Crystal record: SrAu2O2 (I41/amd)

SrAu2O2 was modelled from SrCu2O2 (I41/amd) by replacing Cu by Au.

How was it computed?
Structure relaxed by HSE06 in a DFT program. Relaxed separately: r2SCAN, the machine-learned potential SevenNet-l3i5 and r2SCAN+D4.

Computing times, on virtual CPUs of a shared AMD EPYC server
Method | k-points | One run
HSE06 | 6×6×6 | 48 s on 6 CPUs
r2SCAN | 6×6×6 | 47 s on 1 CPU
r2SCAN+D4 | 6×6×6 | 18 s on 1 CPU
DSH | 4×4×4 | 63 s on 2 CPUs
SevenNet-l3i5 | n/a | under 1 s on 1 CPU
One run is the wall time to compute the 10-atom cell from scratch, at fixed geometry with those k-points, plus any analysis of its bands, orbitals and charges, which differs between methods. One run of DSH leaves out the run for its permittivity.

A machine-learned potential finds that this structure, once disturbed, distorts and gains at least 17 meV per atom.

What does the calculation predict?
Property | HSE06 | r2SCAN | SevenNet-l3i5 | r2SCAN+D4
Band gap (eV) | 2.38 | 1.82 | n/a | 1.74
Formation energy (eV/atom) | −1.076 | −1.234 | −1.140 | −1.240
Volume per atom (Å³) | 17.80 | 17.52 | 17.94 | 17.27
Harmonic-mean electron mass (m_e) | n/a | 0.154 | n/a | 0.148
Harmonic-mean hole mass (m_e) | n/a | 0.36 | n/a | 0.34
Long-wavelength refractive index | n/a | n/a | n/a | 2.50
Highest TO phonon at Γ (cm⁻¹) | 562 | 551 | 522 | 555

In HSE06 the gap is direct. The hybrid DSH in a DFT program disagrees on the band gap, giving 3.09 eV.

What is known of its stability?
At 0 K, HSE06 finds it unstable, with imaginary vibration at the zone centre (down to 118i cm⁻¹).

Where are the atoms?
Tetragonal, I41/amd (No. 141, origin choice 1), with a = 5.917 Å, c = 10.169 Å
O 8e (0, 0, 0.2617)
Au 8c (0, 1/4, 0.1250)
Sr 4b (0, 0, 1/2)